Relaxed structures: TiN

Biaxial strain was applied to TiN in the (001) plane. Positive strain is tensile. The atoms and the rest of the lattice relaxed, so that the only stress is the imposed one.

TiN (Fm-3m), relaxed in optB86b-vdW (VASP):
{"group": "Fm-3m", "cell": {"a": 4.229}, "sites": [["N", "4a", 0, 0, 0], ["Ti", "4b", 0, 0, 0.5]]}

TiN (Fm-3m), -3% biaxial strain in the (001) plane, relaxed in PBE (Quantum ESPRESSO):
{"group": "I4/mmm", "cell": {"a": 2.913, "c": 4.305}, "sites": [["N", "2a", 0, 0, 0], ["Ti", "2b", 0, 0, 0.5]]}

TiN (Fm-3m), -3% biaxial strain in the (001) plane, relaxed in optB86b-vdW (VASP):
{"group": "I4/mmm", "cell": {"a": 2.901, "c": 4.282}, "sites": [["N", "2a", 0, 0, 0], ["Ti", "2b", 0, 0, 0.5]]}

TiN (Fm-3m), -1.5% biaxial strain in the (001) plane, relaxed in PBE (Quantum ESPRESSO):
{"group": "I4/mmm", "cell": {"a": 2.958, "c": 4.273}, "sites": [["N", "2a", 0, 0, 0], ["Ti", "2b", 0, 0, 0.5]]}

TiN (Fm-3m), -1.5% biaxial strain in the (001) plane, relaxed in optB86b-vdW (VASP):
{"group": "I4/mmm", "cell": {"a": 2.946, "c": 4.253}, "sites": [["N", "2a", 0, 0, 0], ["Ti", "2b", 0, 0, 0.5]]}

TiN (Fm-3m), +1.5% biaxial strain in the (001) plane, relaxed in PBE (Quantum ESPRESSO):
{"group": "I4/mmm", "cell": {"a": 3.048, "c": 4.222}, "sites": [["N", "2a", 0, 0, 0], ["Ti", "2b", 0, 0, 0.5]]}

TiN (Fm-3m), +1.5% biaxial strain in the (001) plane, relaxed in optB86b-vdW (VASP):
{"group": "I4/mmm", "cell": {"a": 3.035, "c": 4.206}, "sites": [["N", "2a", 0, 0, 0], ["Ti", "2b", 0, 0, 0.5]]}

TiN (Fm-3m), +3% biaxial strain in the (001) plane, relaxed in PBE (Quantum ESPRESSO):
{"group": "I4/mmm", "cell": {"a": 3.093, "c": 4.196}, "sites": [["N", "2a", 0, 0, 0], ["Ti", "2b", 0, 0, 0.5]]}

TiN (Fm-3m), +3% biaxial strain in the (001) plane, relaxed in optB86b-vdW (VASP):
{"group": "I4/mmm", "cell": {"a": 3.08, "c": 4.181}, "sites": [["N", "2a", 0, 0, 0], ["Ti", "2b", 0, 0, 0.5]]}

TiN (Fm-3m), +3% biaxial strain in the (001) plane, relaxed in r2SCAN (VASP):
{"group": "I4/mmm", "cell": {"a": 3.088, "c": 4.188}, "sites": [["N", "2a", 0, 0, 0], ["Ti", "2b", 0, 0, 0.5]]}

TiN (Fm-3m), +3% biaxial strain in the (001) plane, relaxed in LDA (CP2K):
{"group": "I4/mmm", "cell": {"a": 3.038, "c": 4.124}, "sites": [["N", "2a", 0, 0, 0], ["Ti", "2b", 0, 0, 0.5]]}

TiN (Fm-3m), +3% biaxial strain in the (001) plane, other dimensions held, relaxed in PBE (Quantum ESPRESSO):
{"group": "I4/mmm", "cell": {"a": 3.093, "c": 4.247}, "sites": [["N", "2a", 0, 0, 0], ["Ti", "2b", 0, 0, 0.5]]}

TiN (Fm-3m), +3% biaxial strain in the (001) plane, other dimensions held, relaxed in optB86b-vdW (VASP):
{"group": "I4/mmm", "cell": {"a": 3.08, "c": 4.229}, "sites": [["N", "2a", 0, 0, 0], ["Ti", "2b", 0, 0, 0.5]]}

TiN (Fm-3m), +3% biaxial strain in the (001) plane, other dimensions held, relaxed in LDA (CP2K):
{"group": "I4/mmm", "cell": {"a": 3.038, "c": 4.172}, "sites": [["N", "2a", 0, 0, 0], ["Ti", "2b", 0, 0, 0.5]]}
